Relaxed structures: Gd6TaO12

In Gd6TaO12, every Gd atom was replaced by Sc, La or Sm. Each began in the structure of Gd6TaO12, and the atoms and the lattice relaxed within its symmetry.

Gd6TaO12 (R-3), spin-polarized, relaxed in r2SCAN (VASP):
{"group": "R-3", "cell": {"a": 9.907, "c": 9.44}, "sites": [["Gd", "18f", 0.0493, 0.7893, 0.6503], ["O", "18f", 0.0363, 0.8125, 0.4008], ["O", "18f", 0.04, 0.85, 0.8896], ["Ta", "3a", 0, 0, 0]]}

Sc6TaO12 (R-3), relaxed in r2SCAN (VASP):
{"group": "R-3", "cell": {"a": 9.309, "c": 8.749}, "sites": [["O", "18f", 0.0262, 0.8114, 0.3941], ["O", "18f", 0.0264, 0.8333, 0.8803], ["Sc", "18f", 0.0356, 0.7839, 0.6425], ["Ta", "3a", 0, 0, 0]]}

Sm6TaO12 (R-3), spin-polarized, relaxed in r2SCAN (VASP):
{"group": "R-3", "cell": {"a": 9.951, "c": 9.493}, "sites": [["O", "18f", 0.0339, 0.8082, 0.4027], ["O", "18f", 0.0402, 0.8513, 0.8897], ["Sm", "18f", 0.048, 0.7909, 0.6518], ["Ta", "3a", 0, 0, 0]]}

Sc6TaO12 (R-3), held on the lattice of Gd6TaO12, relaxed in PBEsol (VASP):
{"group": "R-3", "cell": {"a": 9.833, "c": 9.38}, "sites": [["O", "18f", 0.0006, 0.8254, 0.8825], ["O", "18f", 0.0194, 0.8031, 0.398], ["Sc", "18f", 0.0274, 0.7807, 0.6293], ["Ta", "3a", 0, 0, 0]]}

Sc6TaO12 (R-3), held on the lattice of Gd6TaO12, relaxed in r2SCAN (VASP):
{"group": "R-3", "cell": {"a": 9.907, "c": 9.44}, "sites": [["O", "18f", 0.0004, 0.8264, 0.8826], ["O", "18f", 0.0195, 0.8033, 0.3977], ["Sc", "18f", 0.0269, 0.7815, 0.6309], ["Ta", "3a", 0, 0, 0]]}
